Relaxed structures: ScIn2AlN4

In ScIn2AlN4, one N atom in 16 (next to 2 Al, 3 In and 1 Sc) was replaced by C, S or As. All runs used one cell of 32 atoms, in which the atoms and the lattice relaxed.

C substituting for N (next to 2 Al, 3 In and 1 Sc) in ScIn2AlN4 (P2/m), 1 in 16, spin-polarized, relaxed in r2SCAN:
32
Lattice="0 -6.3715 0 3.6668 -3.1858 5.1922 -7.3197 0 5.1824" pbc="T T T"
N -1.793 -6.372 1.315
N 0.813 -4.776 1.308
N 0.813 -1.596 1.308
N -1.709 -3.186 1.435
In -3.651 -6.372 2.59
Al -0.905 -4.733 2.605
Al -0.905 -1.639 2.605
C -0.05 -6.372 3.794
N -0.097 -3.186 3.782
N -2.638 -4.777 3.871
N -2.638 -1.595 3.871
In 0.9 -7.951 5.182
Sc -1.842 -6.372 5.209
In -4.578 -4.774 5.175
In 0.9 -4.792 5.182
Sc -1.839 -3.186 5.205
Sc 3.658 -3.186 5.195
In -4.578 -1.597 5.175
N -1.064 -7.969 6.541
N -1.064 -4.774 6.541
N -3.581 -6.372 6.579
N -3.579 -3.186 6.574
Al -2.734 -7.978 7.795
In -5.471 -6.372 7.774
In 0.003 -6.372 7.779
Al -2.734 -4.765 7.795
In -5.481 -3.186 7.784
N -4.401 -7.968 9.026
N -1.903 -6.372 8.99
N -4.401 -4.775 9.026
N -1.902 -3.186 8.989
Sc -3.649 -6.372 10.366

C substituting for N (next to 2 Al, 3 In and 1 Sc) in ScIn2AlN4 (P2/m), 1 in 16, spin-polarized, relaxed in PBEsol:
32
Lattice="0 -6.3569 0 3.65 -3.1784 5.1781 -7.2991 0 5.1775" pbc="T T T"
N -1.776 -6.357 1.328
N 0.802 -4.765 1.298
N 0.802 -1.592 1.298
N -1.702 -3.178 1.431
In -3.642 -6.357 2.588
Al -0.907 -4.735 2.595
In 1.826 -3.178 2.596
Al -0.907 -1.621 2.595
C -0.052 -6.357 3.789
N -0.104 -3.178 3.775
N -2.625 -4.766 3.871
N -2.625 -1.591 3.871
In 0.891 -7.931 5.169
Sc -1.836 -6.357 5.197
In -4.566 -4.763 5.169
In 0.891 -4.783 5.169
Sc -1.835 -3.178 5.191
Sc 3.643 -3.178 5.178
In -4.566 -1.594 5.169
N -1.07 -7.952 6.521
N -1.07 -4.762 6.521
N -3.57 -6.357 6.573
N -3.569 -3.178 6.567
Al -2.732 -7.959 7.779
In -5.461 -6.357 7.765
In -0.002 -6.357 7.761
Al -2.732 -4.755 7.779
N -4.389 -7.951 9.019
N -1.908 -6.357 8.969
N -4.389 -4.763 9.019
N -1.906 -3.178 8.97
Sc -3.647 -6.357 10.348

S substituting for N (next to 2 Al, 3 In and 1 Sc) in ScIn2AlN4 (P2/m), 1 in 16, relaxed in r2SCAN:
32
Lattice="0 -6.3935 0 3.6717 -3.1967 5.2383 -7.5852 0 5.4095" pbc="T T T"
N 0.836 -4.782 1.294
N 0.836 -1.612 1.294
N -1.78 -3.197 1.448
N -1.771 -6.394 1.467
Al -0.816 -4.592 2.413
Al -0.816 -1.802 2.413
In -3.823 -3.197 2.743
In -3.76 -6.394 2.782
N -0.201 -3.197 3.744
S -0.237 -6.393 3.837
N -2.946 -4.786 4.144
N -2.946 -1.608 4.144
Sc -1.985 -3.197 5.295
In 0.892 -8.081 5.373
In -4.794 -4.764 5.367
In 0.892 -4.706 5.373
In -4.794 -1.63 5.367
Sc -2.16 -6.393 5.527
N -1.193 -8.006 6.73
N -1.193 -4.781 6.73
N -3.785 -6.393 6.819
N -3.755 -3.197 6.839
Al -2.898 -8.077 7.993
In -5.607 -6.393 7.966
Al -2.898 -4.71 7.993
In -5.695 -3.197 8.036
N -2.14 -6.393 9.192
N -2.146 -3.197 9.212
N -4.695 -7.998 9.295
N -4.695 -4.789 9.295
Sc -3.846 -6.394 10.475
Sc -3.865 -3.197 10.587

S substituting for N (next to 2 Al, 3 In and 1 Sc) in ScIn2AlN4 (P2/m), 1 in 16, relaxed in PBEsol:
32
Lattice="0 -6.4213 0 3.6832 -3.2106 5.2168 -7.465 0 5.2863" pbc="T T T"
N 0.824 -4.803 1.296
N 0.824 -1.618 1.296
N -1.753 -6.421 1.439
N -1.767 -3.211 1.418
Al -0.977 -4.619 2.535
Al -0.977 -1.802 2.535
In -3.717 -6.421 2.692
S -0.149 -6.421 3.81
N -0.166 -3.211 3.765
N -2.738 -4.8 3.946
N -2.738 -1.622 3.946
Sc -1.902 -3.211 5.249
In 0.967 -8.12 5.306
Sc -7.409 -6.421 5.301
In -4.684 -4.781 5.252
In 0.967 -4.722 5.306
In -4.684 -1.64 5.252
Sc -2.061 -6.421 5.436
N -1.149 -8.039 6.626
N -3.698 -6.421 6.647
N -1.149 -4.803 6.626
N -3.658 -3.211 6.691
In -5.476 -6.421 7.827
Al -2.816 -8.118 7.904
In -0.107 -6.421 7.856
Al -2.816 -4.724 7.904
In -5.615 -3.211 7.894
N -4.53 -8.038 9.146
N -2.023 -6.421 9.072
N -4.53 -4.805 9.146
N -2.01 -3.211 9.09
Sc -3.722 -6.421 10.416

As substituting for N (next to 2 Al, 3 In and 1 Sc) in ScIn2AlN4 (P2/m), 1 in 16, relaxed in r2SCAN:
32
Lattice="-0.0094 -6.6705 -0.0114 3.7967 -3.3204 5.3561 -7.2932 -0.0017 5.1452" pbc="T T T"
Sc -0.005 -6.672 0.117
N 0.711 -4.948 1.315
N 0.709 -1.729 1.32
N -1.769 -3.34 1.386
Al -0.885 -4.661 2.588
Al -0.888 -2.001 2.581
In -3.526 -6.67 2.685
In 1.899 -3.322 2.691
As 0.029 -6.674 3.801
N -2.54 -4.957 3.817
N -0.058 -3.336 3.803
N -2.535 -1.717 3.814
N -5.404 -3.323 3.977
In -4.59 -4.969 5.182
Sc -1.807 -3.323 5.204
In -4.582 -1.695 5.19
In 1.016 -8.369 5.393
In 1.003 -4.948 5.379
Sc -1.904 -6.656 5.51
N -3.765 -6.67 6.255
N 1.861 -3.337 6.485
N -1.073 -8.321 6.7
N -1.071 -5.011 6.701
N -3.466 -3.332 6.653
Al -2.584 -8.69 7.91
In -5.073 -6.655 7.855
In 0.065 -6.658 7.939
Al -2.569 -4.653 7.933
N -4.16 -8.359 9.026
N -4.16 -4.964 9.033
N -1.731 -3.328 9.105
Sc -3.431 -6.657 10.424

As substituting for N (next to 2 Al, 3 In and 1 Sc) in ScIn2AlN4 (P2/m), 1 in 16, relaxed in PBEsol:
32
Lattice="-0.005 -6.5351 -0.011 3.7235 -3.2556 5.2566 -7.3884 0.0027 5.2194" pbc="T T T"
Sc 0.029 -6.539 0.064
N 0.771 -4.858 1.28
N 0.759 -1.676 1.295
N -1.767 -3.271 1.395
Al -0.952 -4.607 2.569
Al -0.952 -1.913 2.56
In -3.636 -6.536 2.668
As -0.085 -6.533 3.805
N -0.122 -3.264 3.786
N -2.65 -4.861 3.867
N -2.638 -1.669 3.865
In -4.639 -4.856 5.199
Sc -1.861 -3.259 5.232
In -4.63 -1.664 5.215
In 1.01 -8.229 5.295
In 0.999 -4.825 5.296
Sc -2.004 -6.525 5.487
N -3.77 -6.534 6.43
N 1.861 -3.266 6.511
N -3.591 -3.267 6.645
N -1.145 -8.18 6.656
N -1.135 -4.877 6.653
In -5.335 -6.522 7.809
In -5.531 -3.261 7.839
Al -2.73 -8.404 7.898
In -0.047 -6.523 7.855
Al -2.698 -4.701 7.942
N -4.36 -8.192 9.066
N -1.868 -6.479 9.127
N -4.365 -4.855 9.076
N -1.888 -3.253 9.093
Sc -3.6 -6.521 10.378
